Relaxed structures: Hf3Zr2S9Se

In Hf3Zr2S9Se, one S atom in 27 (site 7 of 9) was replaced by P or Cl. All runs used one cell of 45 atoms, in which the atoms and the lattice relaxed.

P substituting for S (site 7 of 9) in Hf3Zr2S9Se (P3m1), 1 in 27, spin-polarized, relaxed in r2SCAN+D3(BJ):
{"group": "P31m", "cell": {"a": 6.344, "c": 29.322}, "sites": [["Hf", "3c", 0, 0.3333, 0.7967], ["Hf", "3c", 0, "1/3", 0.9953], ["Hf", "3c", 0, 0.3354, 0.6005], ["P", "1a", 0, 0, 0.6499], ["S", "1a", 0, 0, 0.2521], ["S", "1a", 0, 0, 0.4514], ["S", "1a", 0, 0, 0.8452], ["S", "2b", "1/3", "2/3", 0.2521], ["S", "2b", "1/3", "2/3", 0.4514], ["S", "2b", "1/3", "2/3", 0.649], ["S", "2b", "1/3", "2/3", 0.8451], ["S", "3c", 0, 0.6666, 0.3529], ["S", "3c", 0, 0.6667, 0.9476], ["S", "3c", 0, 0.6667, 0.1535], ["S", "3c", 0, 0.6676, 0.7482], ["S", "3c", 0, 0.6705, 0.552], ["Se", "1a", 0, 0, 0.0504], ["Se", "2b", "1/3", "2/3", 0.0504], ["Zr", "3c", 0, 0.3333, 0.4022], ["Zr", "3c", 0, "1/3", 0.2028]]}

P substituting for S (site 7 of 9) in Hf3Zr2S9Se (P3m1), 1 in 27, spin-polarized, relaxed in rVV10 (doubtful):
{"group": "P31m", "cell": {"a": 6.402, "c": 29.213}, "sites": [["Hf", "3c", 0, 0.3303, 0.6004], ["Hf", "3c", 0, 0.3333, 0.7966], ["Hf", "3c", 0, "1/3", 0.9948], ["P", "1a", 0, 0, 0.6511], ["S", "1a", 0, 0, 0.2531], ["S", "1a", 0, 0, 0.4525], ["S", "1a", 0, 0, 0.8461], ["S", "2b", "1/3", "2/3", 0.2531], ["S", "2b", "1/3", "2/3", 0.4526], ["S", "2b", "1/3", "2/3", 0.6494], ["S", "2b", "1/3", "2/3", 0.8459], ["S", "3c", 0, 0.6665, 0.5504], ["S", "3c", 0, 0.6666, 0.3524], ["S", "3c", 0, 0.6666, 0.9464], ["S", "3c", 0, 0.6667, 0.1529], ["S", "3c", 0, 0.6678, 0.7473], ["Se", "1a", 0, 0, 0.0515], ["Se", "2b", "1/3", "2/3", 0.0515], ["Zr", "3c", 0, 0.3332, 0.4026], ["Zr", "3c", 0, 0.3333, 0.203]]}

Cl substituting for S (site 7 of 9) in Hf3Zr2S9Se (P3m1), 1 in 27, spin-polarized, relaxed in r2SCAN+D3(BJ):
{"group": "P31m", "cell": {"a": 6.328, "c": 29.516}, "sites": [["Cl", "1a", 0, 0, 0.3513], ["Hf", "3c", 0, 0.6445, 0.4021], ["Hf", "3c", 0, "2/3", 0.0037], ["Hf", "3c", 0, 0.6667, 0.2012], ["S", "1a", 0, 0, 0.153], ["S", "1a", 0, 0, 0.5499], ["S", "1a", 0, 0, 0.7483], ["S", "2b", "1/3", "2/3", 0.153], ["S", "2b", "1/3", "2/3", 0.3516], ["S", "2b", "1/3", "2/3", 0.5498], ["S", "2b", "1/3", "2/3", 0.7483], ["S", "3c", 0, 0.3232, 0.4491], ["S", "3c", 0, 0.3333, 0.6482], ["S", "3c", 0, 0.3333, 0.0513], ["S", "3c", 0, 0.3333, 0.8466], ["S", "3c", 0, 0.3334, 0.2497], ["Se", "1a", 0, 0, 0.9489], ["Se", "2b", "1/3", "2/3", 0.9489], ["Zr", "3c", 0, 0.6666, 0.5992], ["Zr", "3c", 0, 0.6667, 0.7974]]}

Cl substituting for S (site 7 of 9) in Hf3Zr2S9Se (P3m1), 1 in 27, spin-polarized, relaxed in rVV10:
{"group": "P31m", "cell": {"a": 6.392, "c": 29.426}, "sites": [["Cl", "1a", 0, 0, 0.6499], ["Hf", "3c", 0, 0.3333, 0.7986], ["Hf", "3c", 0, "1/3", 0.9957], ["Hf", "3c", 0, 0.3563, 0.598], ["S", "1a", 0, 0, 0.2525], ["S", "1a", 0, 0, 0.4511], ["S", "1a", 0, 0, 0.8475], ["S", "2b", "1/3", "2/3", 0.2525], ["S", "2b", "1/3", "2/3", 0.4512], ["S", "2b", "1/3", "2/3", 0.6495], ["S", "2b", "1/3", "2/3", 0.8475], ["S", "3c", 0, 0.6666, 0.7492], ["S", "3c", 0, 0.6667, 0.1528], ["S", "3c", 0, 0.6667, 0.9475], ["S", "3c", 0, 0.6667, 0.3514], ["S", "3c", 0, 0.6771, 0.5503], ["Se", "1a", 0, 0, 0.0519], ["Se", "2b", "1/3", "2/3", 0.0519], ["Zr", "3c", 0, 0.3333, 0.2027], ["Zr", "3c", 0, 0.3334, 0.4011]]}
